Relaxed structures: TaWS4

A uniaxial stress strained a sheet of TaWS4 in its plane, at right angles to a shortest lattice vector. Positive strain is tensile. The atoms and the rest of the lattice relaxed, so that the only stress is the imposed one.

A sheet of TaWS4, -1.5% uniaxial strain in its plane, at right angles to a shortest lattice vector, relaxed in PBEsol (our DFT code):
6
Lattice="0 3.2442 0 -5.5286 0 0 0 0 16.1472" pbc="T T F"
S -4.578 0 6.53
S -1.861 1.622 6.507
Ta -0.943 0 8.074
W -3.676 1.622 8.074
S -4.578 0 9.617
S -1.861 1.622 9.64

A sheet of TaWS4, -0.75% uniaxial strain in its plane, at right angles to a shortest lattice vector, relaxed in PBEsol (our DFT code):
6
Lattice="0 3.2374 0 -5.5707 0 0 0 0 16.1472" pbc="T T F"
S -4.614 0 6.534
S -1.877 1.619 6.51
Ta -0.948 0 8.074
W -3.701 1.619 8.074
S -4.614 0 9.613
S -1.877 1.619 9.637

A sheet of TaWS4, +0.75% uniaxial strain in its plane, at right angles to a shortest lattice vector, relaxed in PBEsol (our DFT code):
6
Lattice="0 3.2252 0 -5.6549 0 0 0 0 16.1472" pbc="T T F"
S -4.685 0 6.541
S -1.909 1.613 6.516
Ta -0.958 0 8.074
W -3.752 1.613 8.074
S -4.685 0 9.606
S -1.909 1.613 9.631

A sheet of TaWS4, +1.5% uniaxial strain in its plane, at right angles to a shortest lattice vector, relaxed in PBEsol (our DFT code):
6
Lattice="0 3.2196 0 -5.697 0 0 0 0 16.1472" pbc="T T F"
S -4.721 0 6.545
S -1.924 1.61 6.519
Ta -0.963 0 8.074
W -3.778 1.61 8.074
S -4.721 0 9.602
S -1.924 1.61 9.628

A sheet of TaWS4, +1.5% uniaxial strain in its plane, at right angles to a shortest lattice vector, relaxed in r2SCAN (our DFT code):
6
Lattice="0 3.2546 0 -5.7622 0 0 0 0 16.1472" pbc="T T F"
S -1.944 1.627 6.523
S -4.776 0 6.554
Ta -0.981 0 8.074
W -3.817 1.627 8.074
S -4.776 0 9.594
S -1.944 1.627 9.625

A sheet of TaWS4, +1.5% uniaxial strain in its plane, at right angles to a shortest lattice vector, relaxed in PBE (CP2K):
6
Lattice="0 3.2553 0 -5.7589 0 0 0 0 16.1472" pbc="T T F"
S -4.773 0 6.538
S -1.943 1.628 6.513
Ta -0.975 0 8.074
W -3.819 1.628 8.074
S -4.773 0 9.609
S -1.943 1.628 9.634

A sheet of TaWS4, +1.5% uniaxial strain in its plane, at right angles to a shortest lattice vector, other dimensions held, relaxed in PBEsol (our DFT code):
6
Lattice="0 3.2313 0 -5.697 0 0 0 0 16.1472" pbc="T T F"
S -4.72 0 6.547
S -1.924 1.616 6.521
Ta -0.964 0 8.074
W -3.778 1.616 8.074
S -4.72 0 9.6
S -1.924 1.616 9.626
